Relaxed structures: Ca2Cu3ZnGa4

In Ca2Cu3ZnGa4, one Ga atom in 16 (site 3 of 3) was replaced by Al, Ge or Sn. All runs used one cell of 40 atoms, in which the atoms and the lattice relaxed.

Ca2Cu3ZnGa4 (P-4m2), relaxed in PBEsol:
{"group": "P-4m2", "cell": {"a": 4.128, "c": 10.202}, "sites": [["Ca", "2g", 0, 0.5, 0.7494], ["Cu", "1a", 0, 0, 0], ["Cu", "2g", 0, 0.5, 0.3697], ["Ga", "1c", 0.5, 0.5, 0.5], ["Ga", "1d", 0, 0, 0.5], ["Ga", "2g", 0, 0.5, 0.1354], ["Zn", "1b", 0.5, 0.5, 0]]}

Ca2Cu3ZnGa4 (P-4m2), relaxed in HSE06:
{"group": "P-4m2", "cell": {"a": 4.215, "c": 10.331}, "sites": [["Ca", "2g", 0, 0.5, 0.7501], ["Cu", "1a", 0, 0, 0], ["Cu", "2g", 0, 0.5, 0.3701], ["Ga", "1c", 0.5, 0.5, 0.5], ["Ga", "1d", 0, 0, 0.5], ["Ga", "2g", 0, 0.5, 0.1341], ["Zn", "1b", 0.5, 0.5, 0]]}

Al substituting for Ga (site 3 of 3) in Ca2Cu3ZnGa4 (P-4m2), 1 in 16, relaxed in r2SCAN (doubtful: the cells may differ in a second way, such as a distortion that only some of them made, so their differences needn't come from the stated change):
40
Lattice="8.3829 0 0 0 8.3757 0 4.1914 -4.1879 10.1164" pbc="T T T"
Zn 1.899 2.094 0.009
Zn 6.484 2.094 0.009
Cu 4.191 4.335 0.004
Cu 4.191 8.229 0.004
Ga 2.099 0.001 1.348
Ga 6.284 0.001 1.348
Ga 2.099 4.187 1.348
Ga 6.284 4.187 1.348
Ca 4.191 2.094 2.424
Ca 8.383 6.282 2.42
Ca 8.383 2.094 2.646
Ca 4.191 6.282 2.642
Cu 2.093 -0.002 3.763
Cu 6.29 -0.002 3.763
Cu 2.093 4.19 3.763
Cu 6.29 4.19 3.763
Ga 6.403 -2.094 5.068
Ga 10.363 -2.094 5.068
Ga 8.383 -0.113 5.067
Ga 4.191 0.105 5.056
Ga 2.2 2.094 5.059
Ga 6.183 2.094 5.059
Ga 4.191 4.083 5.056
Ga 8.383 4.301 5.067
Cu 4.191 -2.094 6.151
Cu 8.383 2.094 6.159
Cu 4.191 2.094 6.528
Cu 8.383 -2.094 6.565
Ca 6.28 0.008 7.581
Ca 10.486 0.008 7.581
Ca 6.28 4.18 7.581
Ca 10.486 4.18 7.581
Ga 4.191 -2.094 8.546
Ga 8.383 2.094 8.559
Al 8.383 -2.094 9.005
Ga 4.191 2.094 8.951
Cu 4.191 -4.065 10.112
Cu 4.191 -0.123 10.112
Zn 6.437 2.094 10.109
Zn 10.329 2.094 10.109

Al substituting for Ga (site 3 of 3) in Ca2Cu3ZnGa4 (P-4m2), 1 in 16, relaxed in PBEsol:
40
Lattice="8.3095 0 0 0 8.3045 0 4.1548 -4.1523 10.1043" pbc="T T T"
Zn 1.891 2.076 0.011
Zn 6.418 2.076 0.011
Cu 4.155 4.293 0.005
Cu 4.155 8.163 0.005
Ga 2.08 0.001 1.357
Ga 6.23 0.001 1.357
Ga 2.08 4.152 1.357
Ga 6.23 4.152 1.357
Ca 4.155 2.076 2.433
Ca 8.31 6.228 2.43
Ca 8.31 2.076 2.636
Ca 4.155 6.228 2.631
Cu 2.074 -0.003 3.749
Cu 6.235 -0.003 3.749
Cu 2.074 4.155 3.749
Cu 6.235 4.155 3.749
Ga 4.155 0.09 5.048
Ga 4.155 4.062 5.048
Ga 6.331 -2.076 5.061
Ga 10.288 -2.076 5.061
Ga 8.31 -0.097 5.061
Ga 2.166 2.076 5.051
Ga 6.144 2.076 5.051
Ga 8.31 4.249 5.061
Cu 4.155 -2.076 6.172
Cu 8.31 2.076 6.18
Cu 8.31 -2.076 6.546
Cu 4.155 2.076 6.512
Ca 6.224 0.009 7.568
Ca 10.395 0.009 7.568
Ca 6.224 4.144 7.568
Ca 10.395 4.144 7.568
Ga 4.155 -2.076 8.541
Ga 8.31 2.076 8.553
Ga 4.155 2.076 8.919
Al 8.31 -2.076 8.971
Cu 4.155 -4.038 10.1
Cu 4.155 -0.115 10.1
Zn 6.37 2.076 10.097
Zn 10.249 2.076 10.097

Al substituting for Ga (site 3 of 3) in Ca2Cu3ZnGa4 (P-4m2), 1 in 16, relaxed in HSE06 (doubtful: the cells may differ in a second way, such as a distortion that only some of them made, so their differences needn't come from the stated change):
40
Lattice="8.4939 0 0 0 8.4832 0 4.2469 -4.2416 10.1962" pbc="T T T"
Zn 1.89 2.121 0
Zn 6.604 2.121 0
Ga 2.13 0.004 1.349
Ga 6.364 0.004 1.349
Ga 2.13 4.237 1.349
Ga 6.364 4.237 1.349
Ca 4.247 2.121 2.423
Ca 8.494 6.362 2.409
Ca 8.494 2.121 2.69
Ca 4.247 6.362 2.683
Cu 2.12 -0.002 3.795
Cu 6.373 -0.002 3.795
Cu 2.12 4.244 3.795
Cu 6.373 4.244 3.795
Ga 6.522 -2.121 5.115
Ga 10.466 -2.121 5.115
Ga 8.494 -0.148 5.113
Ga 4.247 0.14 5.101
Ga 2.264 2.121 5.107
Ga 6.23 2.121 5.107
Ga 4.247 4.101 5.101
Ga 8.494 4.39 5.113
Cu 4.247 -2.121 6.13
Cu 8.494 2.121 6.138
Cu 4.247 2.121 6.647
Cu 8.494 -2.121 6.682
Ca 6.365 0.006 7.645
Ca 10.623 0.006 7.645
Ca 6.365 4.235 7.645
Ca 10.623 4.235 7.645
Ga 4.247 -2.121 8.554
Ga 8.494 2.121 8.567
Al 8.494 -2.121 9.137
Ga 4.247 2.121 9.094
Cu 4.247 -4.088 10.19
Cu 4.247 -0.154 10.19
Cu 8.494 0.17 10.19
Zn 6.564 2.121 10.185
Zn 10.424 2.121 10.185
Cu 8.494 4.072 10.19

Ge substituting for Ga (site 3 of 3) in Ca2Cu3ZnGa4 (P-4m2), 1 in 16, relaxed in r2SCAN (doubtful: the cells may differ in a second way, such as a distortion that only some of them made, so their differences needn't come from the stated change):
40
Lattice="8.3532 0 0 0 8.359 0 4.1766 -4.1795 10.1324" pbc="T T T"
Zn 2.232 2.09 0.007
Zn 6.121 2.09 0.007
Ga 2.084 -0.008 1.359
Ga 6.27 -0.008 1.359
Ga 2.084 4.188 1.359
Ga 6.27 4.188 1.359
Ca 8.353 2.09 2.428
Ca 4.177 6.269 2.417
Ca 4.177 2.09 2.643
Ca 8.353 6.269 2.661
Cu 2.086 0 3.77
Cu 6.267 0 3.77
Cu 2.086 4.179 3.77
Cu 6.267 4.179 3.77
Ga 2.194 -2.09 5.07
Ga 6.159 -2.09 5.07
Ga 4.177 -0.103 5.066
Ga 8.353 0.106 5.075
Ga 6.37 2.09 5.071
Ga 10.336 2.09 5.071
Ga 8.353 4.074 5.075
Ga 4.177 4.282 5.066
Cu 8.353 -2.09 6.198
Cu 4.177 2.09 6.172
Cu 4.177 -2.09 6.543
Cu 8.353 2.09 6.554
Ca 6.279 -0.012 7.597
Ca 10.428 -0.012 7.597
Ca 6.279 4.191 7.597
Ca 10.428 4.191 7.597
Ge 8.353 -2.09 8.588
Ga 4.177 2.09 8.558
Ga 4.177 -2.09 8.957
Ga 8.353 2.09 8.977
Cu 8.353 -4.044 10.128
Cu 8.353 -0.135 10.128
Cu 4.177 0.123 10.119
Zn 6.1 2.09 10.121
Zn 10.607 2.09 10.121
Cu 4.177 4.057 10.119

Ge substituting for Ga (site 3 of 3) in Ca2Cu3ZnGa4 (P-4m2), 1 in 16, relaxed in PBEsol:
40
Lattice="8.2498 0 0 0 8.2606 0 4.1249 -4.1303 10.192" pbc="T T T"
Zn 2.173 2.065 0.004
Zn 6.077 2.065 0.004
Ga 2.061 -0.006 1.381
Ga 6.189 -0.006 1.381
Ga 2.061 4.136 1.381
Ga 6.189 4.136 1.381
Ca 8.25 2.065 2.471
Ca 4.125 6.195 2.462
Ca 4.125 2.065 2.634
Ca 8.25 6.195 2.649
Cu 2.061 0.001 3.771
Cu 6.189 0.001 3.771
Cu 2.061 4.13 3.771
Cu 6.189 4.13 3.771
Ga 2.135 -2.065 5.097
Ga 6.115 -2.065 5.097
Ga 4.125 -0.071 5.095
Ga 8.25 0.074 5.105
Ga 6.26 2.065 5.097
Ga 10.24 2.065 5.097
Ga 8.25 4.057 5.105
Ga 4.125 4.201 5.095
Cu 8.25 -2.065 6.304
Cu 4.125 2.065 6.285
Cu 4.125 -2.065 6.552
Cu 8.25 2.065 6.561
Ca 6.2 -0.01 7.64
Ca 10.3 -0.01 7.64
Ca 6.2 4.141 7.64
Ca 10.3 4.141 7.64
Ge 8.25 -2.065 8.669
Ga 4.125 2.065 8.651
Ga 4.125 -2.065 8.953
Ga 8.25 2.065 8.97
Cu 8.25 -4.022 10.181
Cu 8.25 -0.109 10.181
Cu 4.125 0.093 10.182
Zn 6.062 2.065 10.188
Zn 10.437 2.065 10.188
Cu 4.125 4.038 10.182

Ge substituting for Ga (site 3 of 3) in Ca2Cu3ZnGa4 (P-4m2), 1 in 16, relaxed in HSE06 (doubtful: the cells may differ in a second way, such as a distortion that only some of them made, so their differences needn't come from the stated change):
40
Lattice="8.4633 0 0 0 8.4823 0 4.2317 -4.2412 10.2018" pbc="T T T"
Zn 2.306 2.121 0.007
Zn 6.158 2.121 0.007
Ga 2.109 -0.013 1.358
Ga 6.354 -0.013 1.358
Ga 2.109 4.254 1.358
Ga 6.354 4.254 1.358
Ca 8.463 2.121 2.414
Ca 4.232 6.362 2.406
Ca 4.232 2.121 2.683
Ca 8.463 6.362 2.707
Cu 2.113 0 3.798
Cu 6.35 0 3.798
Cu 2.113 4.241 3.798
Cu 6.35 4.241 3.798
Ga 2.261 -2.121 5.109
Ga 6.203 -2.121 5.109
Ga 4.232 -0.145 5.106
Ga 8.463 0.146 5.117
Ga 6.497 2.121 5.111
Ga 10.43 2.121 5.111
Ga 8.463 4.095 5.117
Ga 4.232 4.386 5.106
Cu 4.232 2.121 6.122
Cu 8.463 -2.121 6.176
Cu 4.232 -2.121 6.659
Cu 8.463 2.121 6.675
Ca 6.37 -0.02 7.654
Ca 10.557 -0.02 7.654
Ca 6.37 4.261 7.654
Ca 10.557 4.261 7.654
Ga 4.232 2.121 8.534
Ge 8.463 -2.121 8.597
Ga 4.232 -2.121 9.096
Ga 8.463 2.121 9.126
Cu 8.463 -4.065 10.193
Cu 8.463 -0.176 10.193
Cu 4.232 0.159 10.175
Zn 6.129 2.121 10.183
Zn 10.798 2.121 10.183
Cu 4.232 4.082 10.175

Sn substituting for Ga (site 3 of 3) in Ca2Cu3ZnGa4 (P-4m2), 1 in 16, relaxed in r2SCAN (doubtful: the cells may differ in a second way, such as a distortion that only some of them made, so their differences needn't come from the stated change):
40
Lattice="8.4163 0 0 0 8.417 0 4.2082 -4.2085 10.1328" pbc="T T T"
Zn 1.795 2.104 0.063
Zn 6.621 2.104 0.063
Cu 4.208 4.46 0.056
Cu 4.208 8.165 0.056
Ga 2.091 -0.013 1.363
Ga 6.325 -0.013 1.363
Ga 2.091 4.221 1.363
Ga 6.325 4.221 1.363
Ca 4.208 2.104 2.419
Ca 8.416 6.313 2.447
Ca 4.208 6.313 2.649
Ca 8.416 2.104 2.674
Cu 2.108 0.005 3.777
Cu 6.309 0.005 3.777
Cu 2.108 4.204 3.777
Cu 6.309 4.204 3.777
Ga 6.406 6.313 5.048
Ga 10.427 6.313 5.048
Ga 8.416 -0.089 5.059
Ga 4.208 0.114 5.064
Ga 2.216 2.104 5.067
Ga 6.2 2.104 5.067
Ga 4.208 4.095 5.064
Ga 8.416 4.297 5.059
Cu 4.208 -2.104 6.139
Cu 8.416 2.104 6.162
Cu 8.416 -2.104 6.46
Cu 4.208 2.104 6.547
Ca 6.297 0.016 7.581
Ca 10.536 0.016 7.581
Ca 6.297 4.193 7.581
Ca 10.536 4.193 7.581
Ga 4.208 -2.104 8.517
Ga 8.416 2.104 8.552
Sn 8.416 -2.104 9.021
Ga 4.208 2.104 8.979
Cu 4.208 -4.08 10.12
Cu 4.208 -0.129 10.12
Zn 6.469 2.104 10.126
Zn 10.363 2.104 10.126

Sn substituting for Ga (site 3 of 3) in Ca2Cu3ZnGa4 (P-4m2), 1 in 16, relaxed in PBEsol:
40
Lattice="8.3377 0 0 0 8.3399 0 4.1689 -4.1699 10.1327" pbc="T T T"
Zn 1.777 2.085 0.068
Zn 6.561 2.085 0.068
Cu 4.169 4.419 0.061
Cu 4.169 8.091 0.061
Ga 2.072 -0.014 1.373
Ga 6.266 -0.014 1.373
Ga 2.072 4.184 1.373
Ga 6.266 4.184 1.373
Ca 4.169 2.085 2.427
Ca 8.338 6.255 2.459
Ca 4.169 6.255 2.645
Ca 8.338 2.085 2.671
Cu 2.087 0.005 3.765
Cu 6.251 0.005 3.765
Cu 2.087 4.165 3.765
Cu 6.251 4.165 3.765
Ga 6.336 6.255 5.05
Ga 10.339 6.255 5.05
Ga 8.338 -0.078 5.061
Ga 4.169 0.101 5.061
Ga 2.182 2.085 5.064
Ga 6.156 2.085 5.064
Ga 4.169 4.069 5.061
Ga 8.338 4.248 5.061
Cu 4.169 -2.085 6.162
Cu 8.338 2.085 6.189
Cu 8.338 -2.085 6.469
Cu 4.169 2.085 6.536
Ca 6.238 0.017 7.577
Ca 10.438 0.017 7.577
Ca 6.238 4.153 7.577
Ca 10.438 4.153 7.577
Ga 4.169 -2.085 8.516
Ga 8.338 2.085 8.553
Ga 4.169 2.085 8.949
Sn 8.338 -2.085 9.016
Cu 4.169 -4.055 10.116
Cu 4.169 -0.115 10.116
Zn 6.395 2.085 10.122
Zn 10.281 2.085 10.122

Sn substituting for Ga (site 3 of 3) in Ca2Cu3ZnGa4 (P-4m2), 1 in 16, relaxed in HSE06 (doubtful: the cells may differ in a second way, such as a distortion that only some of them made, so their differences needn't come from the stated change):
40
Lattice="8.5198 0 0 0 8.5183 0 4.2599 -4.2591 10.2247" pbc="T T T"
Zn 1.806 2.13 0.05
Zn 6.713 2.13 0.05
Cu 4.26 4.52 0.047
Cu 4.26 8.258 0.047
Ga 2.114 -0.013 1.366
Ga 6.405 -0.013 1.366
Ga 2.114 4.273 1.366
Ga 6.405 4.273 1.366
Ca 4.26 2.13 2.425
Ca 8.52 6.389 2.448
Ca 8.52 2.13 2.709
Ca 4.26 6.389 2.686
Cu 2.137 0.007 3.811
Cu 6.383 0.007 3.811
Cu 2.137 4.252 3.811
Cu 6.383 4.252 3.811
Ga 8.52 -0.118 5.105
Ga 4.26 0.145 5.118
Ga 2.275 2.13 5.123
Ga 6.245 2.13 5.123
Ga 4.26 4.114 5.118
Ga 8.52 4.377 5.105
Ga 6.514 6.389 5.097
Ga 10.526 6.389 5.097
Cu 4.26 -2.13 6.142
Cu 8.52 2.13 6.166
Cu 8.52 -2.13 6.574
Cu 4.26 2.13 6.669
Ca 6.381 0.01 7.657
Ca 10.659 0.01 7.657
Ca 6.381 4.249 7.657
Ca 10.659 4.249 7.657
Ga 4.26 -2.13 8.553
Ga 8.52 2.13 8.587
Sn 8.52 -2.13 9.148
Ga 4.26 2.13 9.123
Cu 4.26 -4.105 10.209
Cu 4.26 -0.154 10.209
Zn 6.582 2.13 10.214
Zn 10.457 2.13 10.214
